Crystal record: Cu5S2SeTe2 (R3m)

Cu5S2SeTe2 was modelled from Zn5S2SeTe2 (R3m; itself made from ZnS by substitution) by replacing Zn by Cu.

The geometry is from r2SCAN (our DFT code, 500 eV cutoff) under symmetry constraints. Values from the hybrid HSE06 (our DFT code) and PBEsol (our DFT code) follow a separate relaxation.

Computing times, on virtual CPUs of a shared AMD EPYC server
Method | k-points | One run
r2SCAN (our DFT code) | 9×9×9 | 2.2 min on 2 CPUs
PBEsol (our DFT code) | 9×9×9 | 2.5 min on 1 CPU
r2SCAN+D3(BJ)-ATM (our DFT code) | 9×9×9 | 2.4 min on 1 CPU
rMS-RPBEl (VASP) | 9×9×9 | not given
HSE06 (our DFT code) | 9×9×9 | 2 min on 16 CPUs
One run is the wall time to compute the 10-atom cell from scratch, at fixed geometry with those k-points, plus any analysis of its bands, orbitals and charges, which differs between methods.

The formation energy's elemental references include the S8 molecule. HSE06 tends to make a metal's bands too wide and its moments too large, so a GGA is often nearer to measurement. The density of states is a broadened average over interpolated bands, and can be 20% or more from the value at the Fermi level itself.

data_Cu5S2SeTe2
_symmetry_space_group_name_H-M 'R3m'
_symmetry_Int_Tables_number 160
_cell_length_a 3.793
_cell_length_b 3.793
_cell_length_c 49.493
_cell_angle_alpha 90
_cell_angle_beta 90
_cell_angle_gamma 120
loop_
_atom_site_label
_atom_site_fract_x
_atom_site_fract_y
_atom_site_fract_z
S1 0 0 0.4842
S2 0 0 0.2103
Cu1 0 0 0.7405
Cu2 0 0 0.1389
Cu3 0 0 0.5306
Cu4 0 0 0.2545
Cu5 0 0 0.9974
Se1 0 0 0.0906
Te1 0 0 0.6892
Te2 0 0 0.947

Formation energy (eV/atom): r2SCAN gives −0.152, HSE06 gives −0.053, PBEsol gives −0.085
Volume per atom (Å³): r2SCAN gives 20.56, HSE06 gives 20.66, PBEsol gives 19.97
Density of states at E_F (states/eV per atom): r2SCAN gives 0.74, HSE06 gives 0.56, PBEsol gives 0.71
Highest phonon at Γ (cm⁻¹): r2SCAN gives 339, PBEsol gives 348

It has no band gap in r2SCAN. It has none in HSE06 either.

At 0 K, r2SCAN finds no imaginary vibration at the zone centre.